Relaxed structures: HfZrSi2O8

In HfZrSi2O8, every Si atom was replaced by Ti or Ge. Each began in the structure of HfZrSi2O8, and the atoms and the lattice relaxed within its symmetry.

HfZrTi2O8 (I-4m2), relaxed in PBE (VASP):
{"group": "I-4m2", "cell": {"a": 6.823, "c": 6.416}, "sites": [["Hf", "2d", 0, 0.5, 0.75], ["O", "8i", 0, 0.1958, 0.6907], ["O", "8i", 0, 0.3066, 0.0568], ["Ti", "2b", 0, 0, 0.5], ["Ti", "2c", 0, 0.5, 0.25], ["Zr", "2a", 0, 0, 0]]}

HfZrTi2O8 (I-4m2), held on the lattice of HfZrSi2O8, relaxed in PBE (VASP):
{"group": "I-4m2", "cell": {"a": 6.649, "c": 6.018}, "sites": [["Hf", "2d", 0, 0.5, 0.75], ["O", "8i", 0, 0.1975, 0.6926], ["O", "8i", 0, 0.3047, 0.0548], ["Ti", "2b", 0, 0, 0.5], ["Ti", "2c", 0, 0.5, 0.25], ["Zr", "2a", 0, 0, 0]]}
